Relaxed structures: NbPtSi

Films of NbPtSi with (010) faces were cut to different thicknesses. Each has the bulk's composition, and bare surfaces. The in-plane lattice was held at the bulk's, and all atoms relaxed.

The (010) surface of NbPtSi (Pnma), 3.8 Å film, relaxed in r2SCAN:
12
Lattice="7.3834 0 0 0 6.4644 0 0 0 14.9081" pbc="T T F"
Si 4.622 1.409 6.268
Si 6.453 4.641 6.268
Pt 6.849 2.252 6.634
Pt 4.226 5.484 6.634
Nb 2.671 3.161 6.752
Nb 1.02 6.393 6.752
Nb 6.363 0.071 8.156
Nb 4.712 3.303 8.156
Pt 3.158 0.98 8.274
Pt 0.534 4.212 8.274
Si 0.93 1.824 8.64
Si 2.762 5.056 8.64

The (010) surface of NbPtSi (Pnma), 3.8 Å film, relaxed in PBEsol:
12
Lattice="7.353 0 0 0 6.4042 0 0 0 14.9081" pbc="T T F"
Si 4.599 1.409 6.249
Si 6.43 4.611 6.249
Pt 6.853 2.228 6.616
Pt 4.176 5.431 6.616
Nb 2.614 3.12 6.784
Nb 1.063 6.322 6.784
Nb 6.29 0.082 8.124
Nb 4.739 3.284 8.124
Pt 3.177 0.974 8.293
Pt 0.5 4.176 8.293
Si 0.923 1.793 8.659
Si 2.754 4.995 8.659

The (010) surface of NbPtSi (Pnma), 5.7 Å film, relaxed in r2SCAN:
18
Lattice="7.3834 0 0 0 6.4644 0 0 0 16.8162" pbc="T T F"
Si 4.624 1.449 6.34
Si 6.451 4.681 6.34
Pt 6.88 2.241 6.588
Pt 4.195 5.473 6.588
Nb 2.643 3.115 6.76
Nb 1.048 6.347 6.76
Nb 6.181 0.086 8.408
Pt 3.301 0.955 8.408
Si 0.996 1.856 8.408
Nb 4.894 3.318 8.408
Pt 0.39 4.187 8.408
Si 2.696 5.089 8.408
Nb 2.643 3.115 10.056
Nb 1.048 6.347 10.056
Pt 6.88 2.241 10.229
Pt 4.195 5.473 10.229
Si 4.624 1.449 10.476
Si 6.451 4.681 10.476

The (010) surface of NbPtSi (Pnma), 5.7 Å film, relaxed in PBEsol:
18
Lattice="7.353 0 0 0 6.4042 0 0 0 16.8162" pbc="T T F"
Si 4.587 1.478 6.342
Si 6.443 4.68 6.342
Pt 6.86 2.227 6.579
Pt 4.169 5.429 6.579
Nb 2.516 3.051 6.76
Nb 1.161 6.253 6.76
Nb 6.121 0.105 8.408
Pt 3.324 0.953 8.408
Si 0.963 1.785 8.408
Nb 4.909 3.307 8.408
Pt 0.353 4.155 8.408
Si 2.714 4.987 8.408
Nb 2.516 3.051 10.056
Nb 1.161 6.253 10.056
Pt 6.86 2.227 10.237
Pt 4.169 5.429 10.237
Si 4.587 1.478 10.474
Si 6.443 4.68 10.474

The (010) surface of NbPtSi (Pnma), 7.6 Å film, relaxed in r2SCAN:
24
Lattice="7.3834 0 0 0 6.4644 0 0 0 18.7243" pbc="T T F"
Si 4.639 1.469 6.366
Si 6.436 4.702 6.366
Pt 6.92 2.304 6.574
Pt 4.155 5.536 6.574
Nb 2.614 3.082 6.71
Nb 1.077 6.314 6.71
Nb 6.185 0.141 8.332
Nb 4.89 3.373 8.332
Si 0.966 1.802 8.396
Si 2.725 5.034 8.396
Pt 3.226 1.002 8.485
Pt 0.465 4.234 8.485
Pt 6.918 2.23 10.239
Pt 4.157 5.462 10.239
Si 4.658 1.431 10.328
Si 6.417 4.663 10.328
Nb 2.493 3.091 10.392
Nb 1.198 6.324 10.392
Nb 6.306 0.151 12.015
Nb 4.769 3.383 12.015
Pt 3.229 0.928 12.15
Pt 0.463 4.161 12.15
Si 0.948 1.763 12.358
Si 2.744 4.995 12.358

The (010) surface of NbPtSi (Pnma), 7.6 Å film, relaxed in PBEsol:
24
Lattice="7.353 0 0 0 6.4042 0 0 0 18.7243" pbc="T T F"
Si 4.599 1.494 6.367
Si 6.431 4.696 6.367
Pt 6.888 2.292 6.582
Pt 4.141 5.494 6.582
Nb 2.505 3.04 6.712
Nb 1.171 6.242 6.712
Nb 6.143 0.152 8.343
Nb 4.887 3.354 8.343
Si 0.961 1.759 8.403
Si 2.716 4.961 8.403
Pt 3.233 0.995 8.478
Pt 0.443 4.197 8.478
Pt 6.91 2.207 10.246
Pt 4.12 5.409 10.246
Si 4.637 1.443 10.322
Si 6.392 4.645 10.322
Nb 2.466 3.05 10.381
Nb 1.21 6.253 10.381
Nb 6.182 0.162 12.013
Nb 4.848 3.364 12.013
Pt 3.212 0.91 12.142
Pt 0.465 4.112 12.142
Si 0.922 1.709 12.357
Si 2.754 4.911 12.357

The (010) surface of NbPtSi (Pnma), 9.5 Å film, relaxed in r2SCAN:
30
Lattice="7.3834 0 0 0 6.4644 0 0 0 20.6324" pbc="T T F"
Si 4.641 1.464 6.355
Si 6.434 4.696 6.355
Pt 6.949 2.282 6.579
Pt 4.126 5.514 6.579
Nb 2.593 3.073 6.709
Nb 1.099 6.305 6.709
Nb 6.184 0.134 8.322
Nb 4.891 3.366 8.322
Si 0.954 1.772 8.43
Si 2.738 5.004 8.43
Pt 3.247 0.97 8.455
Pt 0.445 4.202 8.455
Si 4.635 1.516 10.316
Pt 6.882 2.241 10.316
Nb 2.442 3.058 10.316
Si 6.44 4.748 10.316
Pt 4.193 5.473 10.316
Nb 1.25 6.291 10.316
Pt 3.247 0.97 12.177
Si 0.954 1.772 12.202
Pt 0.445 4.202 12.177
Si 2.738 5.004 12.202
Nb 6.184 0.134 12.31
Nb 4.891 3.366 12.31
Nb 2.593 3.073 13.923
Nb 1.099 6.305 13.923
Pt 6.949 2.282 14.053
Pt 4.126 5.514 14.053
Si 4.641 1.464 14.277
Si 6.434 4.696 14.277

The (010) surface of NbPtSi (Pnma), 9.5 Å film, relaxed in PBEsol:
30
Lattice="7.353 0 0 0 6.4042 0 0 0 20.6324" pbc="T T F"
Si 4.602 1.478 6.355
Si 6.428 4.68 6.355
Pt 6.916 2.267 6.576
Pt 4.114 5.469 6.576
Nb 2.484 3.017 6.717
Nb 1.192 6.219 6.717
Nb 6.134 0.141 8.315
Nb 4.896 3.343 8.315
Si 0.939 1.729 8.432
Si 2.737 4.931 8.432
Pt 3.25 0.965 8.46
Pt 0.427 4.167 8.46
Si 4.622 1.521 10.316
Pt 6.863 2.22 10.316
Nb 2.423 3.025 10.316
Si 6.407 4.723 10.316
Pt 4.167 5.423 10.316
Nb 1.254 6.227 10.316
Pt 3.25 0.965 12.172
Si 0.939 1.729 12.201
Pt 0.427 4.167 12.172
Si 2.737 4.931 12.201
Nb 6.134 0.141 12.317
Nb 4.896 3.343 12.317
Nb 2.484 3.017 13.915
Nb 1.192 6.219 13.915
Pt 6.916 2.267 14.056
Pt 4.114 5.469 14.056
Si 4.602 1.478 14.277
Si 6.428 4.68 14.277
